Relaxed structures: BaPbSn2O6

Biaxial strain was applied to BaPbSn2O6 in the (001) plane. Positive strain is tensile. Indices refer to the conventional cell of the ordered crystal (Amm2). The atoms and the rest of the lattice relaxed, so that the only stress is the imposed one.

BaPbSn2O6 (Amm2), relaxed in r2SCAN (VASP):
{"group": "Amm2", "cell": {"a": 4.128, "b": 8.256, "c": 8.208}, "sites": [["Ba", "2a", 0, 0, 0.4761], ["O", "2b", 0.5, 0, 0.2273], ["O", "2b", 0.5, 0, 0.7561], ["O", "4d", 0, 0.2309, 0.7426], ["O", "4e", 0.5, 0.2328, 0.482], ["Pb", "2a", 0, 0, 0.9438], ["Sn", "4e", 0.5, 0.2464, 0.2287]]}

BaPbSn2O6 (Amm2), relaxed in AM05 (VASP):
{"group": "Amm2", "cell": {"a": 4.139, "b": 8.247, "c": 8.177}, "sites": [["Ba", "2a", 0, 0, 0.4737], ["O", "2b", 0.5, 0, 0.2189], ["O", "2b", 0.5, 0, 0.7665], ["O", "4d", 0, 0.227, 0.744], ["O", "4e", 0.5, 0.222, 0.482], ["Pb", "2a", 0, 0, 0.9416], ["Sn", "4e", 0.5, 0.2468, 0.2285]]}

BaPbSn2O6 (Amm2), -1% biaxial strain in the (001) plane, relaxed in r2SCAN (VASP):
{"group": "Amm2", "cell": {"a": 4.087, "b": 8.173, "c": 8.282}, "sites": [["Ba", "2a", 0, 0, 0.4776], ["O", "2b", 0.5, 0, 0.2385], ["O", "2b", 0.5, 0, 0.7466], ["O", "4d", 0, 0.2322, 0.7422], ["O", "4e", 0.5, 0.2438, 0.4816], ["Pb", "2a", 0, 0, 0.9439], ["Sn", "4e", 0.5, 0.2462, 0.2278]]}

BaPbSn2O6 (Amm2), -1% biaxial strain in the (001) plane, relaxed in PBEsol (GPAW):
{"group": "Amm2", "cell": {"a": 4.084, "b": 8.153, "c": 8.243}, "sites": [["Ba", "2a", 0, 0, 0.4762], ["O", "2b", 0.5, 0, 0.2344], ["O", "2b", 0.5, 0, 0.7539], ["O", "4d", 0, 0.2295, 0.7429], ["O", "4e", 0.5, 0.2371, 0.4814], ["Pb", "2a", 0, 0, 0.9424], ["Sn", "4e", 0.5, 0.2463, 0.2272]]}

BaPbSn2O6 (Amm2), -0.5% biaxial strain in the (001) plane, relaxed in r2SCAN (VASP):
{"group": "Amm2", "cell": {"a": 4.108, "b": 8.214, "c": 8.243}, "sites": [["Ba", "2a", 0, 0, 0.4767], ["O", "2b", 0.5, 0, 0.2318], ["O", "2b", 0.5, 0, 0.7525], ["O", "4d", 0, 0.2314, 0.7424], ["O", "4e", 0.5, 0.2372, 0.4818], ["Pb", "2a", 0, 0, 0.9439], ["Sn", "4e", 0.5, 0.2463, 0.2283]]}

BaPbSn2O6 (Amm2), -0.5% biaxial strain in the (001) plane, relaxed in PBEsol (GPAW):
{"group": "Amm2", "cell": {"a": 4.104, "b": 8.194, "c": 8.202}, "sites": [["Ba", "2a", 0, 0, 0.4753], ["O", "2b", 0.5, 0, 0.2273], ["O", "2b", 0.5, 0, 0.759], ["O", "4d", 0, 0.2289, 0.7432], ["O", "4e", 0.5, 0.2308, 0.4816], ["Pb", "2a", 0, 0, 0.943], ["Sn", "4e", 0.5, 0.2465, 0.2278]]}

BaPbSn2O6 (Amm2), +0.5% biaxial strain in the (001) plane, relaxed in r2SCAN (VASP):
{"group": "Amm2", "cell": {"a": 4.149, "b": 8.297, "c": 8.175}, "sites": [["Ba", "2a", 0, 0, 0.4756], ["O", "2b", 0.5, 0, 0.2241], ["O", "2b", 0.5, 0, 0.7586], ["O", "4d", 0, 0.2305, 0.7428], ["O", "4e", 0.5, 0.2293, 0.4821], ["Pb", "2a", 0, 0, 0.9435], ["Sn", "4e", 0.5, 0.2463, 0.229]]}

BaPbSn2O6 (Amm2), +0.5% biaxial strain in the (001) plane, relaxed in PBEsol (GPAW):
{"group": "Amm2", "cell": {"a": 4.146, "b": 8.277, "c": 8.134}, "sites": [["Ba", "2a", 0, 0, 0.4744], ["O", "2b", 0.5, 0, 0.2205], ["O", "2b", 0.5, 0, 0.7635], ["O", "4d", 0, 0.2282, 0.7437], ["O", "4e", 0.5, 0.2241, 0.4819], ["Pb", "2a", 0, 0, 0.9428], ["Sn", "4e", 0.5, 0.2465, 0.2287]]}

BaPbSn2O6 (Amm2), +1% biaxial strain in the (001) plane, relaxed in r2SCAN (VASP):
{"group": "Amm2", "cell": {"a": 4.169, "b": 8.338, "c": 8.144}, "sites": [["Ba", "2a", 0, 0, 0.4753], ["O", "2b", 0.5, 0, 0.2218], ["O", "2b", 0.5, 0, 0.7605], ["O", "4d", 0, 0.2301, 0.7431], ["O", "4e", 0.5, 0.2266, 0.4822], ["Pb", "2a", 0, 0, 0.9431], ["Sn", "4e", 0.5, 0.2463, 0.2293]]}

BaPbSn2O6 (Amm2), +1% biaxial strain in the (001) plane, relaxed in PBEsol (GPAW):
{"group": "Amm2", "cell": {"a": 4.166, "b": 8.318, "c": 8.104}, "sites": [["Ba", "2a", 0, 0, 0.474], ["O", "2b", 0.5, 0, 0.2183], ["O", "2b", 0.5, 0, 0.7651], ["O", "4d", 0, 0.2279, 0.7439], ["O", "4e", 0.5, 0.2214, 0.4821], ["Pb", "2a", 0, 0, 0.9425], ["Sn", "4e", 0.5, 0.2465, 0.229]]}

BaPbSn2O6 (Amm2), +1% biaxial strain in the (001) plane, relaxed in AM05 (VASP):
{"group": "Amm2", "cell": {"a": 4.18, "b": 8.329, "c": 8.117}, "sites": [["Ba", "2a", 0, 0, 0.4732], ["O", "2b", 0.5, 0, 0.215], ["O", "2b", 0.5, 0, 0.7688], ["O", "4d", 0, 0.2266, 0.7444], ["O", "4e", 0.5, 0.2175, 0.4823], ["Pb", "2a", 0, 0, 0.9409], ["Sn", "4e", 0.5, 0.2467, 0.2292]]}

BaPbSn2O6 (Amm2), +1% biaxial strain in the (001) plane, other dimensions held, relaxed in r2SCAN (VASP):
{"group": "Amm2", "cell": {"a": 4.169, "b": 8.338, "c": 8.207}, "sites": [["Ba", "2a", 0, 0, 0.4754], ["O", "2b", 0.5, 0, 0.2268], ["O", "2b", 0.5, 0, 0.7579], ["O", "4d", 0, 0.2297, 0.7431], ["O", "4e", 0.5, 0.2302, 0.4823], ["Pb", "2a", 0, 0, 0.9408], ["Sn", "4e", 0.5, 0.2461, 0.229]]}

BaPbSn2O6 (Amm2), +1% biaxial strain in the (001) plane, other dimensions held, relaxed in PBEsol (GPAW):
{"group": "Amm2", "cell": {"a": 4.166, "b": 8.318, "c": 8.167}, "sites": [["Ba", "2a", 0, 0, 0.4741], ["O", "2b", 0.5, 0, 0.2221], ["O", "2b", 0.5, 0, 0.7637], ["O", "4d", 0, 0.2275, 0.7439], ["O", "4e", 0.5, 0.2239, 0.4822], ["Pb", "2a", 0, 0, 0.9404], ["Sn", "4e", 0.5, 0.2463, 0.2287]]}
